TaVCo6 (Pmm2)

This crystal was built from TaNbCo6 (Pmm2) by replacing Nb by V.

How was it computed?
Our DFT code relaxed the cell in r2SCAN, with our DFT code's soft PAW datasets, plane waves to 500 eV, Gaussian smearing of 0.1 eV. A copy was also relaxed with PBEsol (our DFT code) and the machine-learned potential MACE-MPA-0.

Computing times, on virtual CPUs of a shared AMD EPYC server
Method | k-points | One run
r2SCAN (our DFT code) | 9×7×8 | 3.3 min on 2 CPUs
PBEsol (our DFT code) | 9×7×8 | 1.8 min on 2 CPUs
OFR2 (VASP) | 9×7×8 | not given
r2SCAN (our DFT code, second run) | 9×7×8 | 1.8 min on 2 CPUs
MACE-MPA-0 | n/a | under 1 s on 1 CPU
PBEsol+DMFT (w2dynamics) | 8×8×8 | not given
One run is the wall time to compute the 8-atom cell from scratch, at fixed geometry with those k-points, plus any analysis of its bands, orbitals and charges, which differs between methods. DMFT's k-points and times are for primitive cells, which can have fewer atoms, and one run covers its bands and all the iterations of its loop.

r2SCAN tends to overstate a metal's moments. The density of states is a broadened average over interpolated bands, and can be 20% or more from the value at the Fermi level itself. The spins were started parallel, and another order may lie lower.

Where are the atoms?
The crystal is orthorhombic (Pmm2). Its primitive cell in extended XYZ format, in Å:
8
Lattice="4.1389 0 0 0 4.9664 0 0 0 4.5412" pbc="T T T"
Co 0 2.483 4.451
Co 2.069 0 1.554
Co 0 1.314 2.274
Co 0 3.653 2.274
Co 2.069 1.266 3.624
Co 2.069 3.701 3.624
V 2.069 2.483 1.239
Ta 0 0 0.052

What is known of its stability?
At 0 K, PBEsol finds no imaginary vibration at the zone centre.

What does the calculation predict?
Property | r2SCAN | PBEsol | MACE-MPA-0
Formation energy (eV/atom) | n/a | −0.174 | −0.123
Spin moment per atom (μB) | n/a | 0.36 | n/a
Volume per atom (Å³) | n/a | 11.14 | 11.70
Bulk modulus (GPa) | n/a | 218 | 215
Density of states at E_F (states/eV per atom) | n/a | 1.24 | n/a
Shear modulus (GPa) | n/a | 117 | 86
Debye temperature from elasticity (K) | n/a | 486 | 422
Highest phonon at Γ (cm⁻¹) | n/a | 290 | 253

The hybrid HSE06 in our DFT code has no result, as its electronic state failed the program's own checks. Dynamical mean-field theory (PBEsol+DMFT in w2dynamics; U = 7.3 eV and J = 0.88 eV on Co d; U = 4.9 eV and J = 0.64 eV on V d) describes the paramagnet at 600 K. Such results depend on U and J. The paramagnet is a Fermi liquid. It has a mass enhancement of 1.7 and no large unscreened d moment.